RbNa2P (R-3m)

RbNa2P was built from RbNa2As (R-3m) by replacing As by P.

Method
We optimised the atoms and lattice with plane-wave HSE06 in VASP, keeping the symmetry. For comparison we relaxed it with r2SCAN (VASP) and the machine-learned potential SevenNet-0.

Computing times, on virtual CPUs of a shared Intel Xeon server
Method | k-points | One run
HSE06 (VASP) | 5×5×5 | not given
r2SCAN (VASP) | 7×7×7 | not given
r2SCAN+D3(BJ) (GPAW) | 7×7×7 | 3.7 min on 2 CPUs
CAM-B3LYP (VASP) | 4×4×4 | not given
SevenNet-0 | n/a | under 1 s on 1 CPU
One run is the wall time to compute the 4-atom cell from scratch, at fixed geometry with those k-points, plus any analysis of its bands, orbitals and charges, which differs between methods. Semilocal runs correct the energies, forces and stresses of HSE06 (VASP) for a coarse k-mesh, and a single run's time leaves them out.

A machine-learned potential finds that this structure, once disturbed, distorts and gains at least 17 meV per atom. The formation energy's elemental references include orthorhombic P.

Structure
The crystal is trigonal (R-3m). Its primitive cell in extended XYZ format, in Å:
4
Lattice="-4.9051 0 0 2.4526 -4.248 0 2.4526 1.416 5.6993" pbc="T T T"
Na 0 0 3.452
Na 0 -2.832 2.247
P 2.453 -1.416 2.85
Rb 0 0 0

Stability
At 0 K, PBEsol in the program VASP finds no imaginary vibration at the zone centre.

Properties
Property | HSE06 | r2SCAN | SevenNet-0
Band gap (eV) | 0.73 | 0.60 | n/a
Formation energy (eV/atom) | −0.278 | −0.378 | −0.222
Volume per atom (Å³) | 29.69 | 29.30 | 31.71
Bulk modulus (GPa) | n/a | n/a | 10
Harmonic-mean electron mass (m_e) | n/a | 0.147 | n/a
Harmonic-mean hole mass (m_e) | n/a | 0.40 | n/a

In HSE06 the gap is direct; the valence edge is mainly P p; the conduction edge is mainly P s, Rb s and Na s. CAM-B3LYP typically makes a semiconductor's gap 2.5 eV too wide. The hybrid CAM-B3LYP in the program VASP disagrees on the band gap, giving 3.11 eV. BEEF-vdW typically makes a semiconductor's gap 0.9 eV too narrow. BEEF-vdW in the program VASP disagrees on the band gap, giving 0.09 eV.